Relaxed structures: In2Al3P5

One point defect at a time was put into In2Al3P5: In-on-Al antisite (site 2 of 2); P vacancy (next to 2 Al and 2 In). The perfect cell has 30 atoms. Its lattice was held, and the atoms relaxed.

In2Al3P5 (I-4m2), relaxed in r2SCAN (our DFT code):
{"group": "I-4m2", "cell": {"a": 3.989, "c": 28.274}, "sites": [["Al", "2b", 0, 0, 0.5], ["Al", "4e", 0, 0, 0.094], ["In", "4e", 0, 0, 0.3046], ["P", "2d", 0, 0.5, 0.75], ["P", "4f", 0, 0.5, 0.1401], ["P", "4f", 0, 0.5, 0.547]]}

In2Al3P5 (I-4m2), relaxed in PBEsol (our DFT code):
{"group": "I-4m2", "cell": {"a": 3.982, "c": 28.137}, "sites": [["Al", "2b", 0, 0, 0.5], ["Al", "4e", 0, 0, 0.0941], ["In", "4e", 0, 0, 0.3045], ["P", "2d", 0, 0.5, 0.75], ["P", "4f", 0, 0.5, 0.1404], ["P", "4f", 0, 0.5, 0.5471]]}

In2Al3P5 (I-4m2), relaxed in mBEEF (VASP):
{"group": "I-4m2", "cell": {"a": 3.984, "c": 28.223}, "sites": [["Al", "2b", 0, 0, 0.5], ["Al", "4e", 0, 0, 0.0939], ["In", "4e", 0, 0, 0.3046], ["P", "2d", 0, 0.5, 0.75], ["P", "4f", 0, 0.5, 0.1401], ["P", "4f", 0, 0.5, 0.5469]]}

In2Al3P5 (I-4m2), relaxed in rev-vdW-DF2 (CP2K):
{"group": "I-4m2", "cell": {"a": 4.011, "c": 28.449}, "sites": [["Al", "2a", 0, 0, 0], ["Al", "4e", 0, 0, 0.4063], ["In", "4e", 0, 0, 0.1951], ["P", "2c", 0, 0.5, 0.25], ["P", "4f", 0, 0.5, 0.0468], ["P", "4f", 0, 0.5, 0.6396]]}

A neutral In-on-Al antisite (site 2 of 2) in In2Al3P5 (I-4m2), 30-atom cell, relaxed in r2SCAN (our DFT code):
{"group": "F222", "cell": {"a": 5.642, "b": 16.926, "c": 28.274}, "sites": [["Al", "8h", 0.25, 0.25, 0.6541], ["Al", "8i", 0.25, 0.0813, 0.75], ["Al", "16k", 0.2493, 0.0821, 0.1549], ["In", "4c", 0.25, 0.25, 0.25], ["In", "8h", 0.25, 0.25, 0.0542], ["In", "16k", 0.2495, 0.0838, 0.5541], ["P", "4b", 0, 0, 0.5], ["P", "8f", 0, 0.1671, 0], ["P", "8g", 0, 0, 0.1084], ["P", "8g", 0, 0, 0.2974], ["P", "16k", 0.0027, 0.1665, 0.3908], ["P", "16k", 0.0141, 0.162, 0.8]]}

A neutral In-on-Al antisite (site 2 of 2) in In2Al3P5 (I-4m2), 30-atom cell, relaxed in PBEsol (our DFT code):
{"group": "F222", "cell": {"a": 5.631, "b": 16.893, "c": 28.137}, "sites": [["Al", "8f", 0, 0.1686, 0], ["Al", "8g", 0, 0, 0.096], ["Al", "16k", 0.0005, 0.168, 0.4048], ["In", "4b", 0, 0, 0.5], ["In", "8g", 0, 0, 0.3041], ["In", "16k", 0.0005, 0.1662, 0.804], ["P", "4d", 0.25, 0.25, 0.75], ["P", "8h", 0.25, 0.25, 0.1418], ["P", "8h", 0.25, 0.25, 0.5474], ["P", "8i", 0.25, 0.0829, 0.25], ["P", "16k", 0.2364, 0.0878, 0.0501], ["P", "16k", 0.2473, 0.0835, 0.641]]}

A neutral In-on-Al antisite (site 2 of 2) in In2Al3P5 (I-4m2), 30-atom cell, relaxed in mBEEF (VASP):
{"group": "F222", "cell": {"a": 5.634, "b": 16.903, "c": 28.223}, "sites": [["Al", "8f", 0, 0.1687, 0], ["Al", "8g", 0, 0, 0.0959], ["Al", "16k", 0.0009, 0.1679, 0.4049], ["In", "4b", 0, 0, 0.5], ["In", "8g", 0, 0, 0.3039], ["In", "16k", 0.0003, 0.1664, 0.8039], ["P", "4d", 0.25, 0.25, 0.75], ["P", "8h", 0.25, 0.25, 0.1416], ["P", "8h", 0.25, 0.25, 0.5474], ["P", "8i", 0.25, 0.0831, 0.25], ["P", "16k", 0.2358, 0.088, 0.0501], ["P", "16k", 0.2473, 0.0835, 0.6409]]}

A neutral In-on-Al antisite (site 2 of 2) in In2Al3P5 (I-4m2), 30-atom cell, relaxed in rev-vdW-DF2 (CP2K):
{"group": "F222", "cell": {"a": 5.672, "b": 17.016, "c": 28.449}, "sites": [["Al", "8h", 0.25, 0.25, 0.1544], ["Al", "8i", 0.25, 0.0813, 0.25], ["Al", "16k", 0.2494, 0.082, 0.6552], ["In", "4d", 0.25, 0.25, 0.75], ["In", "8h", 0.25, 0.25, 0.5544], ["In", "16k", 0.2495, 0.0838, 0.0544], ["P", "4a", 0, 0, 0], ["P", "8f", 0, 0.1671, 0.5], ["P", "8g", 0, 0, 0.2028], ["P", "8g", 0, 0, 0.3911], ["P", "16k", 0.0029, 0.1666, 0.8903], ["P", "16k", 0.0149, 0.1618, 0.3001]]}

A neutral P vacancy (next to 2 Al and 2 In) in In2Al3P5 (I-4m2), 30-atom cell, relaxed in r2SCAN (our DFT code):
29
Lattice="3.9894 3.9894 0 7.9788 -3.9894 0 -1.9947 -1.9947 -14.1368" pbc="T T T"
Al 3.989 -3.989 -14.059
Al -0.015 -0.016 -14.114
Al 4.004 0.016 -14.114
P 1.995 0 -12.773
P 6.01 -4.034 -12.702
P 5.958 0.045 -12.702
Al 9.837 -2.066 -11.384
Al 5.984 -1.995 -11.416
Al 2.131 -1.924 -11.384
P 7.926 -2.08 -10.058
P 4.043 -1.91 -10.058
In 0.148 -0.399 -8.859
In 3.841 0.399 -8.859
In 7.979 0 -8.52
P 6.116 -4.046 -7.173
P 5.853 0.056 -7.173
P 1.995 0 -7.115
In 5.984 -1.995 -5.655
In 2.023 -1.992 -5.558
In 9.945 -1.997 -5.558
P 4.024 -2.007 -3.99
P 7.944 -1.982 -3.99
P 3.989 1.995 -3.978
Al 7.959 -3.988 -2.671
Al 4.009 -0.002 -2.671
Al 7.979 0 -2.66
P 1.995 0 -1.331
P 5.997 -0.004 -1.283
P 9.961 0.004 -1.283

A neutral P vacancy (next to 2 Al and 2 In) in In2Al3P5 (I-4m2), 30-atom cell, relaxed in PBEsol (our DFT code):
29
Lattice="3.9818 3.9818 0 7.9636 -3.9818 0 -1.9909 -1.9909 -14.0683" pbc="T T T"
Al 3.982 -3.982 -13.978
Al -0.012 -0.012 -14.04
Al 3.994 0.012 -14.04
P 1.991 0 -12.697
P 6.003 -4.032 -12.631
P 5.942 0.05 -12.631
Al 5.973 -1.991 -11.363
Al 9.857 -2.062 -11.295
Al 2.088 -1.92 -11.295
P 7.915 -2.074 -10
P 4.03 -1.908 -10
In 0.142 -0.404 -8.835
In 3.84 0.404 -8.835
In 7.964 0 -8.471
P 6.114 -4.041 -7.146
P 1.991 0 -7.103
P 5.831 0.059 -7.146
In 5.973 -1.991 -5.638
In 2.021 -1.985 -5.54
In 9.925 -1.997 -5.54
P 4.018 -2.004 -3.983
P 7.927 -1.978 -3.983
P 3.982 1.991 -3.971
Al 7.943 -3.979 -2.661
Al 4.003 -0.002 -2.661
Al 7.964 0 -2.65
P 1.991 0 -1.325
P 5.986 -0.008 -1.276
P 9.941 0.008 -1.276

A neutral P vacancy (next to 2 Al and 2 In) in In2Al3P5 (I-4m2), 30-atom cell, relaxed in mBEEF (VASP):
29
Lattice="3.9841 3.9841 0 7.9681 -3.9841 0 -1.992 -1.992 -14.1115" pbc="T T T"
Al -0.015 -0.016 -14.089
Al 3.999 0.016 -14.089
Al 3.984 -3.984 -14.042
P 1.992 0 -12.751
P 5.998 -4.024 -12.687
P 5.954 0.04 -12.687
Al 9.799 -2.057 -11.387
Al 5.976 -1.992 -11.396
Al 2.153 -1.927 -11.387
P 7.914 -2.071 -10.047
P 4.038 -1.913 -10.047
In 0.135 -0.386 -8.829
In 3.849 0.386 -8.829
In 7.968 0 -8.505
P 6.096 -4.038 -7.149
P 1.992 0 -7.1
P 5.856 0.054 -7.149
In 5.976 -1.992 -5.639
In 2.007 -1.985 -5.549
In 9.945 -1.999 -5.549
P 4.012 -2.003 -3.98
P 7.941 -1.981 -3.98
P 3.984 1.992 -3.959
Al 7.951 -3.98 -2.662
Al 4.002 -0.004 -2.662
Al 7.968 0 -2.655
P 1.992 0 -1.323
P 5.988 -0.003 -1.28
P 9.948 0.003 -1.28

A neutral P vacancy (next to 2 Al and 2 In) in In2Al3P5 (I-4m2), 30-atom cell, relaxed in rev-vdW-DF2 (CP2K):
29
Lattice="4.0107 4.0107 0 8.0214 -4.0107 0 -2.0053 -2.0053 -14.2245" pbc="T T T"
Al -0.012 -0.014 -14.199
Al 4.023 0.014 -14.199
Al 4.011 -4.011 -14.148
P 6.043 -4.05 -12.789
P 2.005 0 -12.847
P 5.989 0.039 -12.789
Al 9.901 -2.065 -11.456
Al 6.016 -2.005 -11.493
Al 2.131 -1.946 -11.456
P 7.969 -2.081 -10.128
P 4.063 -1.929 -10.128
In 0.149 -0.417 -8.95
In 3.862 0.417 -8.95
In 8.021 0 -8.548
P 6.17 -4.065 -7.218
P 2.005 0 -7.177
P 5.862 0.054 -7.218
In 6.016 -2.005 -5.68
In 2.036 -2 -5.591
In 9.996 -2.011 -5.591
P 4.044 -2.019 -3.998
P 7.988 -1.992 -3.998
P 4.011 2.005 -3.992
Al 8.002 -4.01 -2.68
Al 4.03 0 -2.68
Al 8.021 0 -2.665
P 2.005 0 -1.333
P 6.028 -0.004 -1.287
P 10.015 0.004 -1.287
